Relaxed structures: Mo3Mn3Pt2

A uniaxial stress strained Mo3Mn3Pt2 along [1-100]. Positive strain is tensile. The atoms and the rest of the lattice relaxed, so that the only stress is the imposed one.

Mo3Mn3Pt2 (P-6m2), +0.8% uniaxial strain along [1-100], relaxed in PBEsol (VASP):
{"group": "Amm2", "cell": {"a": 4.216, "b": 5.422, "c": 9.493}, "sites": [["Mn", "2b", 0.5, 0, 0.8486], ["Mn", "4e", 0.5, 0.2283, 0.0754], ["Mo", "2a", 0, 0, 0.1574], ["Mo", "4d", 0, 0.2366, 0.9218], ["Pt", "2a", 0, 0, 0.6674], ["Pt", "2b", 0.5, 0, 0.3324]]}

Mo3Mn3Pt2 (P-6m2), +1.6% uniaxial strain along [1-100], relaxed in PBEsol (VASP):
{"group": "Amm2", "cell": {"a": 4.208, "b": 5.407, "c": 9.568}, "sites": [["Mn", "2b", 0.5, 0, 0.8492], ["Mn", "4e", 0.5, 0.2287, 0.0747], ["Mo", "2a", 0, 0, 0.1571], ["Mo", "4d", 0, 0.2369, 0.9223], ["Pt", "2a", 0, 0, 0.6683], ["Pt", "2b", 0.5, 0, 0.3312]]}

Mo3Mn3Pt2 (P-6m2), +2.4% uniaxial strain along [1-100], relaxed in PBEsol (VASP):
{"group": "Amm2", "cell": {"a": 4.197, "b": 5.396, "c": 9.643}, "sites": [["Mn", "2b", 0.5, 0, 0.8497], ["Mn", "4e", 0.5, 0.2287, 0.0741], ["Mo", "2a", 0, 0, 0.1569], ["Mo", "4d", 0, 0.2368, 0.9229], ["Pt", "2a", 0, 0, 0.669], ["Pt", "2b", 0.5, 0, 0.3304]]}

Mo3Mn3Pt2 (P-6m2), +2.4% uniaxial strain along [1-100], other dimensions held, relaxed in PBEsol (VASP):
{"group": "Amm2", "cell": {"a": 4.223, "b": 5.437, "c": 9.643}, "sites": [["Mn", "2b", 0.5, 0, 0.8503], ["Mn", "4e", 0.5, 0.2272, 0.0741], ["Mo", "2a", 0, 0, 0.1567], ["Mo", "4d", 0, 0.2362, 0.9226], ["Pt", "2a", 0, 0, 0.6684], ["Pt", "2b", 0.5, 0, 0.3311]]}
